Computed properties of Ti2NbRu3 (Cmmm)

This crystal was built from Ti2TaRu3 (Cmmm; itself made from TiRu by substitution) by replacing Ta by Nb.

We optimised the atoms and lattice with plane-wave PBEsol in GPAW, keeping the symmetry. We then ran MS2 (VASP) on the result. For comparison we relaxed it with the machine-learned potential PET-OMAD-S.

Computing times, on virtual CPUs of a shared server
Method | k-points | One run
PBEsol (GPAW) | 6×6×11 | 4.7 min on 8 CPUs
MS2 (VASP) | 6×6×11 | not given
PET-OMAD-S | n/a | 1.2 s on 1 CPU
One run is the wall time to compute the 12-atom cell from scratch, at fixed geometry with those k-points, plus any analysis of its bands, orbitals and charges, which differs between methods.

The density of states is a broadened average over interpolated bands, and can be 20% or more from the value at the Fermi level itself. The orbitals' densities at the program's own Fermi level add up to more than the PBEsol density of states. Two such values in three are over 10% too low, and some by half. The k-mesh alone can make changes of about 3% in the density of states, so its trend here is hardly resolved.

The crystal is orthorhombic (Cmmm). Its primitive cell in extended XYZ format, in Å:
12
Lattice="0 3.076 -9.2283 0 3.076 9.2283 3.0808 0 0" pbc="T T T"
Ti 0 3.076 -3.063
Ti 0 3.076 3.063
Ti 0 3.076 0
Ti 0 0 0
Ru 1.54 1.538 4.614
Ru 1.54 1.538 -4.614
Ru 1.54 4.591 1.512
Ru 1.54 4.591 -1.512
Ru 1.54 1.561 1.512
Ru 1.54 1.561 -1.512
Nb 0 3.076 6.178
Nb 0 3.076 -6.178

Property | PBEsol | PET-OMAD-S | MS2
Formation energy (eV/atom) | −0.556 | −0.558 | n/a
Volume per atom (Å³) | 14.58 | 14.60 | n/a
Bulk modulus (GPa) | n/a | 218 | n/a
Density of states within 0.4 eV of E_F (states/eV per atom) | 0.61 | n/a | 0.53

It has no band gap in PBEsol, and the states at the Fermi level are mainly Ru d, Ti d and Nb d.

At 0 K, PET-OMAD-S finds no imaginary vibration in a supercell of 48 atoms.